Crystal record: Th2AsPTe2 (P-4m2)

Th2AsPTe2 was built from ThAsTe (P4/nmm) by replacing 50% of the As by P in an ordered pattern.

r2SCAN: meta-GGA DFT (our DFT code), gave the structure
PBEsol: plane-wave DFT (VASP), relaxed for itself
SevenNet-0: machine-learned potential, relaxed for itself

Computing times, on virtual CPUs of a shared Intel Xeon (Granite Rapids) server
Method | k-points | One run
r2SCAN (our DFT code) | 9×9×4 | 2.1 min on 1 CPU
r2SCAN (VASP) | 9×9×4 | not given
PBEsol (VASP) | 9×9×4 | not given
LAK (VASP) | 9×9×4 | not given
SevenNet-0 | n/a | under 1 s on 1 CPU
One run is the wall time to compute the 6-atom cell from scratch, at fixed geometry with those k-points, plus any analysis of its bands, orbitals and charges, which differs between methods.

The formation energy's elemental references include orthorhombic P. The density of states is a broadened average over interpolated bands, and can be 20% or more from the value at the Fermi level itself.

The crystal is tetragonal (P-4m2). Its primitive cell in extended XYZ format, in Å:
6
Lattice="0 -4.314 0 4.314 0 0 0 0 8.7708" pbc="T T T"
P 0 0 0
As 2.157 -2.157 0
Te 0 -2.157 3.26
Te 2.157 0 5.511
Th 0 -2.157 6.714
Th 2.157 0 2.057

Property | r2SCAN | PBEsol | SevenNet-0
Formation energy (eV/atom) | −1.351 | −1.182 | −1.199
Volume per atom (Å³) | 27.21 | 25.96 | 27.02
Density of states at E_F (states/eV per atom) | 0.25 | 0.27 | n/a

It has no band gap in r2SCAN.

At 0 K, SevenNet-0 finds it unstable, with imaginary vibration at the zone centre (down to 64i cm⁻¹).